Monoclinic TaIr6Ni2 from first principles

This crystal was derived from TaPt6Ni2 (C2/m) by replacing Pt by Ir.

Method
r2SCAN: meta-GGA DFT (VASP), gave the structure
MACE-MPA-0: machine-learned potential, relaxed for itself

Computing times, on virtual CPUs of a shared Intel Xeon server
Method | k-points | One run
r2SCAN (VASP) | 10×10×4 | not given
r2SCAN (GPAW) | 10×10×4 | 10 min on 8 CPUs
MACE-MPA-0 | n/a | under 1 s on 1 CPU
One run is the wall time to compute the 9-atom cell from scratch, at fixed geometry with those k-points, plus any analysis of its bands, orbitals and charges, which differs between methods.

The properties listed below are for a state with no moment on Ni. The density of states is a broadened average over interpolated bands, and can be 20% or more from the value at the Fermi level itself.

Structure
The crystal is monoclinic (C2/m). Its primitive cell in POSCAR format:
TaIr6Ni2
1.0
4.2418 -1.9048 0.0378
4.2418 1.9048 0.0378
-2.4579 0 7.7088
Ni Ta Ir
2 1 6
Direct
0.3294 0.3294 0.7753
0.6706 0.6706 0.2247
0 0 0
0.0065 0.0065 0.3309
0.9935 0.9935 0.6691
0.335 0.335 0.4467
0.665 0.665 0.5533
0.3351 0.3351 0.1178
0.6649 0.6649 0.8822

Properties
Method | Formation energy (eV/atom) | Volume per atom (Å³) | Density of states at E_F (states/eV per atom)
r2SCAN | −0.239 | 13.88 | 1.02
MACE-MPA-0 | −0.231 | 14.04 | n/a

It has no band gap in r2SCAN, and the states at the Fermi level are mainly Ir d and Ni d.

Stability
At 0 K, MACE-MPA-0 finds no imaginary vibration in a supercell of 72 atoms.